Relaxed structures: Cs

A uniaxial stress strained pure Cs along [001]. Positive strain is tensile. The atoms and the rest of the lattice relaxed, so that the only stress is the imposed one.

Cs (Im-3m), unstable to distortion according to a learned potential, relaxed in r2SCAN (our DFT code):
{"group": "Im-3m", "cell": {"a": 6.267}, "sites": [["Cs", "2a", 0, 0, 0]]}

Cs (Im-3m), unstable to distortion according to a learned potential, relaxed in vdW-DF2 (SIESTA):
{"group": "Im-3m", "cell": {"a": 5.542}, "sites": [["Cs", "2a", 0, 0, 0]]}

Cs (Im-3m), -0.8% uniaxial strain along [001], relaxed in r2SCAN (our DFT code) (doubtful):
{"group": "I4/mmm", "cell": {"a": 6.275, "c": 6.219}, "sites": [["Cs", "2a", 0, 0, 0]]}

Cs (Im-3m), -0.8% uniaxial strain along [001], relaxed in PBEsol (Quantum ESPRESSO):
{"group": "I4/mmm", "cell": {"a": 6.033, "c": 5.96}, "sites": [["Cs", "2a", 0, 0, 0]]}

Cs (Im-3m), -0.8% uniaxial strain along [001], relaxed in vdW-DF2 (SIESTA):
{"group": "I4/mmm", "cell": {"a": 5.568, "c": 5.494}, "sites": [["Cs", "2a", 0, 0, 0]]}

Cs (Im-3m), -1.6% uniaxial strain along [001], relaxed in r2SCAN (our DFT code):
{"group": "I4/mmm", "cell": {"a": 6.31, "c": 6.169}, "sites": [["Cs", "2a", 0, 0, 0]]}

Cs (Im-3m), -1.6% uniaxial strain along [001], relaxed in PBEsol (Quantum ESPRESSO):
{"group": "I4/mmm", "cell": {"a": 6.06, "c": 5.912}, "sites": [["Cs", "2a", 0, 0, 0]]}

Cs (Im-3m), -1.6% uniaxial strain along [001], relaxed in vdW-DF2 (SIESTA):
{"group": "I4/mmm", "cell": {"a": 5.596, "c": 5.45}, "sites": [["Cs", "2a", 0, 0, 0]]}

Cs (Im-3m), -2.4% uniaxial strain along [001], relaxed in r2SCAN (our DFT code):
{"group": "I4/mmm", "cell": {"a": 6.334, "c": 6.119}, "sites": [["Cs", "2a", 0, 0, 0]]}

Cs (Im-3m), -2.4% uniaxial strain along [001], relaxed in PBEsol (Quantum ESPRESSO):
{"group": "I4/mmm", "cell": {"a": 6.08, "c": 5.864}, "sites": [["Cs", "2a", 0, 0, 0]]}

Cs (Im-3m), -2.4% uniaxial strain along [001], relaxed in vdW-DF2 (SIESTA):
{"group": "I4/mmm", "cell": {"a": 5.624, "c": 5.405}, "sites": [["Cs", "2a", 0, 0, 0]]}

Cs (Im-3m), -2.4% uniaxial strain along [001], other dimensions held, relaxed in r2SCAN (our DFT code):
{"group": "I4/mmm", "cell": {"a": 6.269, "c": 6.119}, "sites": [["Cs", "2a", 0, 0, 0]]}

Cs (Im-3m), -2.4% uniaxial strain along [001], other dimensions held, relaxed in PBEsol (Quantum ESPRESSO):
{"group": "I4/mmm", "cell": {"a": 6.009, "c": 5.864}, "sites": [["Cs", "2a", 0, 0, 0]]}

Cs (Im-3m), -2.4% uniaxial strain along [001], other dimensions held, relaxed in vdW-DF2 (SIESTA):
{"group": "I4/mmm", "cell": {"a": 5.538, "c": 5.405}, "sites": [["Cs", "2a", 0, 0, 0]]}
